Relaxed structures: AgAlS2

In AgAlS2, every Ag atom was replaced by Li, Na or Au. Each began in the structure of AgAlS2, and the atoms and the lattice relaxed within its symmetry.

AgAlS2 (I-42d), relaxed in MS0 (VASP):
{"group": "I-42d", "cell": {"a": 5.711, "c": 10.427}, "sites": [["Ag", "4a", 0, 0, 0], ["Al", "4b", 0, 0, 0.5], ["S", "8d", 0.2047, 0.75, 0.625]]}

LiAlS2 (I-42d), relaxed in HSE06 (VASP):
{"group": "I-42d", "cell": {"a": 5.563, "c": 10.199}, "sites": [["Al", "4b", 0, 0, 0.5], ["Li", "4a", 0, 0, 0], ["S", "8d", 0.2226, 0.75, 0.625]]}

LiAlS2 (I-42d), relaxed in PBEsol (Quantum ESPRESSO):
{"group": "I-42d", "cell": {"a": 5.552, "c": 10.151}, "sites": [["Al", "4b", 0, 0, 0.5], ["Li", "4a", 0, 0, 0], ["S", "8d", 0.2258, 0.75, 0.625]]}

LiAlS2 (I-42d), relaxed in MS0 (VASP):
{"group": "I-42d", "cell": {"a": 5.526, "c": 10.261}, "sites": [["Al", "4b", 0, 0, 0.5], ["Li", "4a", 0, 0, 0], ["S", "8d", 0.225, 0.75, 0.625]]}

NaAlS2 (I-42d), relaxed in HSE06 (VASP):
{"group": "I-42d", "cell": {"a": 6.252, "c": 9.285}, "sites": [["Al", "4b", 0, 0, 0.5], ["Na", "4a", 0, 0, 0], ["S", "8d", 0.1817, 0.75, 0.625]]}

NaAlS2 (I-42d), relaxed in PBEsol (Quantum ESPRESSO):
{"group": "I-42d", "cell": {"a": 6.301, "c": 8.96}, "sites": [["Al", "4b", 0, 0, 0.5], ["Na", "4a", 0, 0, 0], ["S", "8d", 0.1847, 0.75, 0.625]]}

NaAlS2 (I-42d), relaxed in MS0 (VASP):
{"group": "I-42d", "cell": {"a": 6.232, "c": 9.264}, "sites": [["Al", "4b", 0, 0, 0.5], ["Na", "4a", 0, 0, 0], ["S", "8d", 0.1837, 0.75, 0.625]]}

AuAlS2 (I-42d), unstable to distortion according to a learned potential, relaxed in PBEsol (Quantum ESPRESSO):
{"group": "I-42d", "cell": {"a": 5.546, "c": 10.614}, "sites": [["Al", "4b", 0, 0, 0.5], ["Au", "4a", 0, 0, 0], ["S", "8d", 0.218, 0.75, 0.625]]}

AuAlS2 (I-42d), unstable to distortion according to a learned potential, relaxed in MS0 (VASP):
{"group": "I-42d", "cell": {"a": 5.57, "c": 10.627}, "sites": [["Al", "4b", 0, 0, 0.5], ["Au", "4a", 0, 0, 0], ["S", "8d", 0.214, 0.75, 0.625]]}

NaAlS2 (I-42d), held on the lattice of AgAlS2, relaxed in HSE06 (VASP):
{"group": "I-42d", "cell": {"a": 5.737, "c": 10.38}, "sites": [["Al", "4b", 0, 0, 0.5], ["Na", "4a", 0, 0, 0], ["S", "8d", 0.1916, 0.75, 0.625]]}

NaAlS2 (I-42d), held on the lattice of AgAlS2, relaxed in PBEsol (Quantum ESPRESSO):
{"group": "I-42d", "cell": {"a": 5.627, "c": 10.443}, "sites": [["Al", "4b", 0, 0, 0.5], ["Na", "4a", 0, 0, 0], ["S", "8d", 0.1967, 0.75, 0.625]]}

NaAlS2 (I-42d), held on the lattice of AgAlS2, relaxed in MS0 (VASP):
{"group": "I-42d", "cell": {"a": 5.711, "c": 10.425}, "sites": [["Al", "4b", 0, 0, 0.5], ["Na", "4a", 0, 0, 0], ["S", "8d", 0.1934, 0.75, 0.625]]}
